Relaxed structures: W3S4Te2

In W3S4Te2, one W atom in 9 (next to 5 S and 1 Te) was replaced by V or Mo. All runs used one cell of 27 atoms, in which the atoms and the lattice relaxed.

W3S4Te2 (Cm), relaxed in r2SCAN+D3(BJ)-ATM:
{"group": "Cm", "cell": {"a": 13.454, "b": 3.293, "c": 10.164, "beta": 123.94}, "sites": [["S", "2a", 0.1069, 0, 0.4672], ["S", "2a", 0.2828, 0.5, 0.803], ["S", "2a", 0.3156, 0, 0.4239], ["S", "2a", 0.4499, 0, 0.1334], ["Te", "2a", 0.0069, 0, 0.7419], ["Te", "2a", 0.1849, 0.5, 0.0941], ["W", "2a", 0.1603, 0.5, 0.3408], ["W", "2a", 0.3215, 0, 0.6629], ["W", "2a", 0.4964, 0.5, 0.0014]]}

V substituting for W (next to 5 S and 1 Te) in W3S4Te2 (Cm), 1 in 9, relaxed in r2SCAN+D3(BJ):
27
Lattice="6.5468 -4.9519 -0.025 -6.5468 -4.9519 0.025 -1.1289 -4.9519 -8.4385" pbc="T T T"
W -1.191 -11.557 -8.435
W 5.357 -9.904 -8.448
W -1.191 -8.251 -8.435
Te 0.82 -6.605 -7.657
Te 0.796 -9.904 -7.621
Te -5.727 -8.251 -7.632
S -2.483 -9.904 -7.271
S 4.016 -8.25 -7.323
S -2.531 -6.606 -7.298
W 5.663 -8.253 -5.578
W -0.883 -6.602 -5.553
V -0.882 -9.904 -5.549
S 0.706 -11.528 -4.885
S 0.706 -8.28 -4.885
S 0.736 -4.952 -4.87
S -2.274 -8.28 -4.498
S 4.273 -6.576 -4.523
S -2.302 -4.952 -4.479
W 6.028 -6.609 -2.874
W -0.519 -8.247 -2.849
W -0.515 -4.952 -2.845
Te 1.533 -6.602 -2.196
Te -5.026 -4.952 -2.172
Te 1.533 -3.302 -2.196
S -1.808 -6.6 -1.655
S 4.746 -4.952 -1.681
S -1.808 -3.304 -1.655

V substituting for W (next to 5 S and 1 Te) in W3S4Te2 (Cm), 1 in 9, relaxed in rVV10:
27
Lattice="6.6034 -5.0325 -0.0203 -6.6034 -5.0325 0.0203 -1.1451 -5.0325 -8.5693" pbc="T T T"
W -1.206 -11.745 -8.566
W 5.398 -10.065 -8.573
W -1.206 -8.385 -8.566
Te -5.762 -8.386 -7.752
Te 0.841 -6.712 -7.772
Te 0.817 -10.065 -7.737
S -2.517 -10.065 -7.385
S 4.037 -8.384 -7.433
S -2.567 -6.713 -7.412
W 5.704 -8.387 -5.657
V -0.897 -10.065 -5.633
W -0.9 -6.71 -5.636
S 0.712 -11.716 -4.96
S 0.712 -8.414 -4.96
S 0.743 -5.032 -4.945
S -2.313 -8.414 -4.569
S 4.291 -6.683 -4.589
S -2.341 -5.032 -4.55
W -0.53 -8.38 -2.894
W 6.073 -6.717 -2.914
W -0.526 -5.032 -2.889
Te 1.561 -6.709 -2.234
Te -5.055 -5.032 -2.214
Te 1.561 -3.356 -2.234
S -1.834 -6.707 -1.68
S 4.777 -5.032 -1.702
S -1.834 -3.358 -1.68

V substituting for W (next to 5 S and 1 Te) in W3S4Te2 (Cm), 1 in 9, relaxed in r2SCAN+D3(BJ)-ATM:
27
Lattice="6.6067 -4.959 -0.0352 -6.6067 -4.959 0.0352 -1.1261 -4.959 -8.4517" pbc="T T T"
W 5.421 -9.918 -8.472
W -1.188 -11.573 -8.449
W -1.188 -8.263 -8.449
Te 0.823 -6.614 -7.668
Te 0.799 -9.918 -7.633
Te -5.784 -8.263 -7.632
S -2.479 -9.918 -7.285
S 4.079 -8.262 -7.347
S -2.528 -6.615 -7.311
V -0.881 -9.918 -5.557
W 5.724 -8.265 -5.596
W -0.883 -6.612 -5.561
S 0.705 -11.545 -4.892
S 0.705 -8.291 -4.892
S 0.734 -4.959 -4.877
S -2.273 -8.291 -4.504
S 4.333 -6.586 -4.54
S -2.301 -4.959 -4.485
W -0.518 -8.258 -2.853
W 6.089 -6.619 -2.888
W -0.514 -4.959 -2.849
Te 1.535 -6.611 -2.199
Te -5.084 -4.959 -2.165
Te 1.535 -3.307 -2.199
S -1.807 -6.61 -1.659
S 4.807 -4.959 -1.695
S -1.807 -3.309 -1.659

Mo substituting for W (next to 5 S and 1 Te) in W3S4Te2 (Cm), 1 in 9, relaxed in r2SCAN+D3(BJ):
27
Lattice="6.6524 -4.9353 -0.0414 -6.6524 -4.9353 0.0414 -1.1259 -4.9353 -8.4126" pbc="T T T"
W -1.184 -11.51 -8.4
W 5.469 -9.871 -8.442
W -1.184 -8.231 -8.4
Te 0.832 -9.871 -7.631
Te -5.822 -8.224 -7.597
Te 0.831 -6.582 -7.638
S -2.548 -9.871 -7.28
S 4.106 -8.224 -7.315
S -2.546 -6.582 -7.274
W 5.776 -8.225 -5.582
Mo -0.873 -9.871 -5.545
W -0.877 -6.581 -5.541
S 0.749 -11.522 -4.858
S 0.749 -8.219 -4.858
S 0.748 -4.935 -4.859
S -2.304 -8.219 -4.465
S 4.348 -6.587 -4.506
S -2.304 -4.935 -4.466
W 6.138 -6.585 -2.881
W -0.514 -8.221 -2.839
W -0.512 -4.935 -2.835
Te 1.539 -6.579 -2.186
Te 1.539 -3.292 -2.186
Te -5.119 -4.935 -2.149
S 4.836 -4.935 -1.689
S -1.818 -6.579 -1.644
S -1.818 -3.292 -1.644

Mo substituting for W (next to 5 S and 1 Te) in W3S4Te2 (Cm), 1 in 9, relaxed in rVV10:
27
Lattice="6.689 -5.0162 -0.0334 -6.689 -5.0162 0.0334 -1.143 -5.0162 -8.5423" pbc="T T T"
W 5.489 -10.032 -8.564
W -1.201 -11.698 -8.529
W -1.201 -8.367 -8.529
Te 0.851 -6.69 -7.753
Te 0.853 -10.032 -7.744
Te -5.838 -8.359 -7.72
S -2.585 -10.032 -7.391
S 4.106 -8.358 -7.421
S -2.583 -6.691 -7.388
W 5.796 -8.359 -5.658
Mo -0.889 -10.032 -5.628
W -0.893 -6.689 -5.625
S 0.756 -11.712 -4.932
S 0.756 -8.353 -4.932
S 0.755 -5.016 -4.933
S 4.346 -6.695 -4.568
S -2.343 -8.354 -4.535
S -2.344 -5.016 -4.537
W -0.525 -8.355 -2.884
W 6.164 -6.693 -2.918
W -0.524 -5.016 -2.879
Te 1.567 -6.685 -2.224
Te -5.127 -5.016 -2.197
Te 1.567 -3.347 -2.224
S -1.845 -6.687 -1.668
S 4.846 -5.016 -1.706
S -1.845 -3.346 -1.668

Mo substituting for W (next to 5 S and 1 Te) in W3S4Te2 (Cm), 1 in 9, relaxed in r2SCAN+D3(BJ)-ATM:
27
Lattice="6.7226 -4.9421 -0.0522 -6.7226 -4.9421 0.0522 -1.1242 -4.9421 -8.424" pbc="T T T"
W 5.541 -9.884 -8.465
W -1.182 -11.527 -8.412
W -1.182 -8.242 -8.412
Te 0.834 -9.884 -7.64
Te -5.89 -8.236 -7.594
Te 0.833 -6.591 -7.647
S -2.546 -9.884 -7.293
S 4.178 -8.235 -7.339
S -2.545 -6.591 -7.286
Mo -0.873 -9.884 -5.552
W 5.845 -8.236 -5.601
W -0.877 -6.59 -5.548
S 0.747 -11.538 -4.864
S 0.747 -8.23 -4.864
S 0.746 -4.942 -4.864
S -2.303 -8.23 -4.47
S 4.419 -6.596 -4.523
S -2.303 -4.942 -4.471
W 6.209 -6.594 -2.895
W -0.513 -8.232 -2.843
W -0.51 -4.942 -2.838
Te 1.541 -6.589 -2.189
Te 1.541 -3.296 -2.189
Te -5.188 -4.942 -2.141
S 4.907 -4.942 -1.703
S -1.817 -6.588 -1.647
S -1.817 -3.297 -1.647
